Trigonal Hf2Ta3MoC6 from first principles

Hf2Ta3MoC6 was modelled from Hf2Ta3NbC6 (P-3m1; itself made from HfTaC2 by substitution) by replacing Nb by Mo.

r2SCAN: meta-GGA DFT (our DFT code), gave the structure
HSE06: hybrid DFT (our DFT code), at the r2SCAN geometry
PBEsol: plane-wave DFT (our DFT code), relaxed for itself

Computing times, on virtual CPUs of a shared AMD EPYC server
Method | k-points | One run
r2SCAN (our DFT code) | 12×12×2 | 72 s on 1 CPU
r2SCAN (GPAW) | 12×12×2 | not given
PBEsol (our DFT code) | 12×12×2 | 38 s on 1 CPU
MS1 (VASP) | 12×12×2 | not given
SCAN (VASP) | 12×12×2 | not given
HSE06 (our DFT code) | 11×11×2 | 78 s on 6 CPUs
HISS+SOC (our DFT code) | 11×11×2 | 2.6 min on 16 CPUs
One run is the wall time to compute the 12-atom cell from scratch, at fixed geometry with those k-points, plus any analysis of its bands, orbitals and charges, which differs between methods.

The formation energy's elemental references include diamond-cubic C. HSE06 tends to make a metal's bands too wide and its moments too large, so a GGA is often nearer to measurement. The density of states is a broadened average over interpolated bands, and can be 20% or more from the value at the Fermi level itself.

Property | r2SCAN | HSE06 | PBEsol
Formation energy (eV/atom) | −0.757 | n/a | −0.687
Volume per atom (Å³) | 11.39 | n/a | 11.19
Bulk modulus (GPa) | n/a | n/a | 313
Density of states within 0.4 eV of E_F (states/eV per atom) | 0.32 | 0.27 | 0.33
Shear modulus (GPa) | n/a | n/a | 216

It has no band gap in r2SCAN. It has none in HSE06 or HISS+SOC either. The machine-learned potential SevenNet-l3i5 disagrees on the shear modulus, giving 153 GPa.

At 0 K, PBEsol finds no imaginary vibration at the zone centre, though the machine-learned potential SevenNet-l3i5 finds it unstable, with imaginary vibration in a supercell of 48 atoms (down to 60i cm⁻¹).

The crystal is trigonal (P-3m1). Its primitive cell in extended XYZ format, in Å:
12
Lattice="3.1844 0 0 -1.5922 2.7578 0 0 0 15.5599" pbc="T T T"
C 0 0 11.801
C 0 0 3.759
C 1.592 0.919 1.245
C 1.592 0.919 9.054
C 0 1.839 6.506
C 0 1.839 14.314
Mo 0 0 0
Hf 1.592 0.919 5.152
Hf 0 1.839 10.408
Ta 0 0 7.78
Ta 1.592 0.919 13.07
Ta 0 1.839 2.49